Relaxed structures: Al3B5N8

Biaxial strain was applied to Al3B5N8 in the (100) plane. Positive strain is tensile. Indices refer to the conventional cell of the ordered crystal (C2). The atoms and the rest of the lattice relaxed, so that the only stress is the imposed one.

Al3B5N8 (C2), -1.5% biaxial strain in the (100) plane, relaxed in rev-vdW-DF2 (VASP):
{"group": "C2", "cell": {"a": 11.33, "b": 4.592, "c": 5.391, "beta": 99.45}, "sites": [["Al", "2a", 0, 0.0521, 0], ["Al", "4c", 0.2172, 0.2175, 0.8352], ["B", "2b", 0, 0.0633, 0.5], ["B", "4c", 0.004, 0.5548, 0.7409], ["B", "4c", 0.2347, 0.1811, 0.3768], ["N", "2a", 0, 0.6581, 0], ["N", "2b", 0, 0.7388, 0.5], ["N", "4c", 0.038, 0.2422, 0.7233], ["N", "4c", 0.1981, 0.0553, 0.1309], ["N", "4c", 0.2349, 0.493, 0.4056]]}

Al3B5N8 (C2), +1.5% biaxial strain in the (100) plane, relaxed in rev-vdW-DF2 (VASP):
{"group": "C2", "cell": {"a": 11.076, "b": 4.732, "c": 5.555, "beta": 102.69}, "sites": [["Al", "2a", 0, 0.0449, 0], ["Al", "4c", 0.2189, 0.2168, 0.839], ["B", "2b", 0, 0.057, 0.5], ["B", "4c", 0.0007, 0.548, 0.7406], ["B", "4c", 0.2391, 0.1901, 0.3807], ["N", "2a", 0, 0.6547, 0], ["N", "2b", 0, 0.7317, 0.5], ["N", "4c", 0.0304, 0.2359, 0.7252], ["N", "4c", 0.2078, 0.065, 0.1352], ["N", "4c", 0.2409, 0.4999, 0.4052]]}

Al3B5N8 (C2), +3% biaxial strain in the (100) plane, relaxed in rev-vdW-DF2 (VASP):
{"group": "C2", "cell": {"a": 10.942, "b": 4.802, "c": 5.637, "beta": 103.8}, "sites": [["Al", "2a", 0, 0.0434, 0], ["Al", "4c", 0.2208, 0.2161, 0.8407], ["B", "2b", 0, 0.0557, 0.5], ["B", "4c", 0.0005, 0.5454, 0.2601], ["B", "4c", 0.2409, 0.1927, 0.3822], ["N", "2a", 0, 0.6539, 0], ["N", "2b", 0, 0.7295, 0.5], ["N", "4c", 0.0281, 0.2339, 0.7251], ["N", "4c", 0.2114, 0.0687, 0.1374], ["N", "4c", 0.2426, 0.5019, 0.4061]]}

Al3B5N8 (C2), +3% biaxial strain in the (100) plane, other dimensions held, relaxed in rev-vdW-DF2 (VASP):
{"group": "C2", "cell": {"a": 11.213, "b": 4.802, "c": 5.637, "beta": 101.55}, "sites": [["Al", "2a", 0, 0.044, 0], ["Al", "4c", 0.2201, 0.2165, 0.84], ["B", "2b", 0, 0.0575, 0.5], ["B", "4c", 0.002, 0.5468, 0.741], ["B", "4c", 0.2396, 0.1909, 0.3812], ["N", "2a", 0, 0.6552, 0], ["N", "2b", 0, 0.731, 0.5], ["N", "4c", 0.0302, 0.2352, 0.7248], ["N", "4c", 0.2105, 0.0671, 0.1374], ["N", "4c", 0.2431, 0.4997, 0.4073]]}
